Relaxed structures: GaP

Films of GaP with (0001) faces were cut to different thicknesses. Each has the bulk's composition, and bare surfaces. The in-plane lattice was held at the bulk's, and all atoms relaxed.

The (0001) surface of GaP (R-3m), 6.4 Å film, relaxed in PBE (Quantum ESPRESSO):
4
Lattice="3.8828 0 0 -1.9414 3.3626 0 0 0 16.9472" pbc="T T F"
Ga 0 2.242 5.492
P 1.941 1.121 5.893
P 1.941 1.121 11.055
Ga 0 0 11.455
